Crystal record: Ga5Al2As5Sb2 (R3m)

The starting structure is that of GaAs (F-43m), with 2/7 of the As replaced by Sb and 2/7 of the Ga replaced by Al in one ordered arrangement.

Method
VASP relaxed the cell in r2SCAN, with PBE PAW potentials (Al, Ga_d, As, Sb), a 450 eV cutoff, Gaussian smearing of 0.02 eV. That geometry also served for the hybrid HSE06 (VASP). A copy was also relaxed with PBEsol (VASP) and the machine-learned potential PET-OMAD-S+D3(BJ).

Computing times, on virtual CPUs of a shared Intel Xeon server
Method | k-points | One run
r2SCAN (VASP) | 7×7×7 | 3.4 min on 6 CPUs
PBEsol (VASP) | 7×7×7 | 3.3 min on 4 CPUs
HSE06 (VASP) | 4×4×4 | 32 min on 16 CPUs
PET-OMAD-S+D3(BJ) | n/a | under 1 s on 1 CPU
One run is the wall time to compute the 14-atom cell from scratch, at fixed geometry with those k-points, plus any analysis of its bands, orbitals and charges, which differs between methods.

Spin-orbit coupling is left out of the properties listed below, though the crystal holds Sb.

Structure
data_Ga5Al2As5Sb2
_symmetry_space_group_name_H-M 'R3m'
_symmetry_Int_Tables_number 160
_cell_length_a 4.11
_cell_length_b 4.11
_cell_length_c 70.516
_cell_angle_alpha 90
_cell_angle_beta 90
_cell_angle_gamma 120
loop_
_atom_site_label
_atom_site_fract_x
_atom_site_fract_y
_atom_site_fract_z
Al1 0 0 0.1427
Al2 0 0 0.2868
Ga1 0 0 0.9995
Ga2 0 0 0.7178
Ga3 0 0 0.4302
Ga4 0 0 0.8554
Ga5 0 0 0.568
As1 0 0 0.7524
As2 0 0 0.4652
As3 0 0 0.1776
As4 0 0 0.8903
As5 0 0 0.3216
Sb1 0 0 0.037
Sb2 0 0 0.6055

Properties
Method | Band gap (eV) | Formation energy (eV/atom) | Volume per atom (Å³) | Bulk modulus (GPa)
r2SCAN | 0.00 | −0.388 | 24.56 | n/a
HSE06 | 0.40 | n/a | n/a | n/a
PBEsol | 0.00 | −0.245 | 24.47 | n/a
PET-OMAD-S+D3(BJ) | n/a | −0.194 | 23.64 | 64

It has no band gap in r2SCAN.

Stability
At 0 K, PET-OMAD-S+D3(BJ) finds no imaginary vibration in a supercell of 56 atoms.